Orthorhombic BaIn2SnSe4 from first principles

BaIn2SnSe4 was modelled from BaAg2SnSe4 (I222) by replacing Ag by In.

How was it computed?
VASP relaxed the cell in PBEsol, with PBE PAW potentials (Se, In_d, Sn_d, Ba_sv), a 450 eV cutoff, Gaussian smearing of 0.1 eV. A copy was also relaxed with the machine-learned potential PET-OMat-S.

Computing times, on virtual CPUs of a shared server
Method | k-points | One run
PBEsol (VASP) | 7×7×7 | 2.8 min on 6 CPUs
PET-OMat-S | n/a | under 1 s on 1 CPU
One run is the wall time to compute the 8-atom cell from scratch, at fixed geometry with those k-points, plus any analysis of its bands, orbitals and charges, which differs between methods.

A machine-learned potential finds that this structure, once disturbed, distorts and gains at least 14 meV per atom. The density of states is a broadened average over interpolated bands, and can be 20% or more from the value at the Fermi level itself. The orbitals' densities at the program's own Fermi level add up to more than the PBEsol density of states. Two such values in three are over 10% too low, and some by half.

Where are the atoms?
The crystal is orthorhombic (I222). Its primitive cell in JSON:
{"lattice_angstrom": [[-3.7701, 3.6826, 4.1839], [3.7701, -3.6826, 4.1839], [3.7701, 3.6826, -4.1839]], "species": ["Se", "Se", "Se", "Se", "In", "In", "Sn", "Ba"], "fractional": [[0.5438, 0.5004, 0.437], [0.4562, 0.8931, 0.9565], [0.0634, 0.1069, 0.563], [0.9366, 0.4996, 0.0435], [0.3266, 0.8266, 0.5], [0.6734, 0.1734, 0.5], [0.5, 0.5, 0.0], [0.0, 0.0, 0.0]]}

What does the calculation predict?
Method | Formation energy (eV/atom) | Volume per atom (Å³) | Density of states at E_F (states/eV per atom)
PBEsol | −0.770 | 29.04 | 0.19
PET-OMat-S | −0.784 | 30.62 | n/a

It has no band gap in PBEsol.

What is known of its stability?
At 0 K, PET-OMat-S finds almost no stiffness against one strain.